Crystal record: Sr5Pt4 (C2/m)

Sr5Pt4 was built from Ca5Pt4 (C2/m) by replacing Ca by Sr.

Structure relaxed by r2SCAN in the program VASP. Relaxed separately: PBEsol (VASP) and the machine-learned potential MACE-MPA-0.

Computing times, on virtual CPUs of a shared Intel Xeon server
Method | k-points | One run
r2SCAN (VASP) | 8×8×3 | not given
r2SCAN (GPAW) | 8×8×3 | 6.2 min on 8 CPUs
PBEsol (VASP) | 8×8×3 | not given
MGGAC (VASP) | 8×8×3 | not given
MACE-MPA-0 | n/a | under 1 s on 1 CPU
One run is the wall time to compute the 9-atom cell from scratch, at fixed geometry with those k-points, plus any analysis of its bands, orbitals and charges, which differs between methods.

The cell's proportions changed by 23% as it relaxed. The density of states is a broadened average over interpolated bands, and can be 20% or more from the value at the Fermi level itself.

Property | r2SCAN | PBEsol | MACE-MPA-0
Formation energy (eV/atom) | −0.817 | −0.669 | −0.752
Volume per atom (Å³) | 29.32 | 28.22 | 30.00
Bulk modulus (GPa) | n/a | n/a | 37
Density of states at E_F (states/eV per atom) | 0.35 | 0.38 | n/a

It has no band gap in r2SCAN.

At 0 K, MACE-MPA-0 finds no imaginary vibration in a supercell of 36 atoms.

The crystal is monoclinic, C2/m (No. 12), with a = 11.240 Å, b = 4.188 Å, c = 11.612 Å, β = 105.1°. Its sites are Sr 2a (0, 0, 0), 4i (0.1146, 0, 0.4014), 4i (0.7848, 0, 0.2082); Pt 4i (0.4004, 0, 0.3974), 4i (0.4975, 0, 0.1994).